Computed properties of Zr2MoN3 (Immm)

This crystal was modelled from Ti2MoN3 (Immm; itself made from TiN by substitution) by replacing Ti by Hf, then replacing Hf by Zr.

Method
Structure relaxed by PBE in the program VASP. Relaxed separately: the machine-learned potential MACE-MPA-0 and LDA (our DFT code).

Computing times, on virtual CPUs of a shared Intel Xeon (Granite Rapids) server
Method | k-points | One run
PBE (VASP) | 12×12×12 | not given
LDA (our DFT code) | 12×12×12 | 86 s on 1 CPU
r2SCAN (our DFT code) | 12×12×12 | 2.3 min on 1 CPU
MACE-MPA-0 | n/a | under 1 s on 1 CPU
One run is the wall time to compute the 6-atom cell from scratch, at fixed geometry with those k-points, plus any analysis of its bands, orbitals and charges, which differs between methods.

A machine-learned potential finds that this structure, once disturbed, distorts and gains at least 18 meV per atom. The density of states is a broadened average over interpolated bands, and can be 20% or more from the value at the Fermi level itself.

Properties
Property | PBE | MACE-MPA-0 | LDA
Formation energy (eV/atom) | −1.228 | −1.255 | −1.603
Volume per atom (Å³) | 11.48 | 11.62 | 10.93
Bulk modulus (GPa) | n/a | 248 | n/a
Density of states at E_F (states/eV per atom) | 0.43 | n/a | 0.42

It has no band gap in PBE, and the states at the Fermi level are mainly Mo d and Zr d.

Stability
At 0 K, MACE-MPA-0 finds it unstable, with imaginary vibration at the zone centre (down to 92i cm⁻¹).

Structure
The crystal is orthorhombic (Immm). Its primitive cell in POSCAR format:
Zr2MoN3
1.0
-3.1773 0 0
0 4.521 0
1.5886 -2.2605 -4.7949
N Zr Mo
3 2 1
Direct
0 0.5 0
0.6693 0.1693 0.3385
0.3307 0.8307 0.6615
0.6603 0.6603 0.3207
0.3397 0.3397 0.6793
0 0 0